Relaxed structures: LiTiS2

One point defect at a time was put into LiTiS2: S vacancy; Li-on-Ti antisite; Li interstitial. The perfect cell has 36 atoms. Its lattice was held, and the atoms relaxed.

A neutral S vacancy in LiTiS2 (P-3m1), 36-atom cell, relaxed in PBEsol (VASP):
{"group": "R3m", "cell": {"a": 10.149, "c": 18.469}, "sites": [["Li", "9b", 0.0952, 0.5476, 0.3887], ["Li", "9b", 0.1051, 0.5525, 0.723], ["Li", "9b", 0.1097, 0.2195, 0.3897], ["S", "3a", 0, 0, 0.3058], ["S", "3a", 0, 0, 0.9693], ["S", "9b", 0.2099, 0.1049, 0.8028], ["S", "9b", 0.2176, 0.1088, 0.4838], ["S", "9b", 0.2217, 0.1108, 0.1429], ["S", "18c", 0.0001, 0.3322, 0.6353], ["Ti", "9b", 0.0741, 0.537, 0.2169], ["Ti", "9b", 0.1064, 0.2128, 0.2228], ["Ti", "9b", 0.1089, 0.2177, 0.8886]]}

A neutral Li-on-Ti antisite in LiTiS2 (P-3m1), 36-atom cell, relaxed in PBEsol (VASP):
{"group": "R-3m", "cell": {"a": 10.149, "c": 18.469}, "sites": [["Li", "3a", 0, 0, 0], ["Li", "3b", 0, 0, 0.5], ["Li", "6c", 0, 0, 0.1625], ["Li", "18g", 0, 0.3385, 0.5], ["S", "18h", 0.107, 0.5535, 0.5871], ["S", "18h", 0.1102, 0.5551, 0.9222], ["S", "18h", 0.1109, 0.5555, 0.254], ["Ti", "6c", 0, 0, 0.333], ["Ti", "18f", 0, 0.329, 0]]}

A neutral Li interstitial in LiTiS2 (P-3m1), 36-atom cell, relaxed in PBEsol (VASP):
{"group": "R3m", "cell": {"a": 10.149, "c": 18.469}, "sites": [["Li", "3a", 0, 0, 0.7686], ["Li", "9b", 0.0766, 0.5383, 0.3854], ["Li", "9b", 0.1094, 0.2188, 0.3883], ["Li", "9b", 0.1102, 0.2204, 0.0549], ["S", "3a", 0, 0, 0.3004], ["S", "3a", 0, 0, 0.6421], ["S", "3a", 0, 0, 0.9652], ["S", "9b", 0.2172, 0.4344, 0.4772], ["S", "9b", 0.2185, 0.1092, 0.1429], ["S", "9b", 0.2213, 0.1106, 0.4758], ["S", "18c", 0.0011, 0.3339, 0.9685], ["Ti", "9b", 0.1041, 0.5521, 0.5552], ["Ti", "9b", 0.1057, 0.2114, 0.5573], ["Ti", "9b", 0.1075, 0.5538, 0.8892]]}
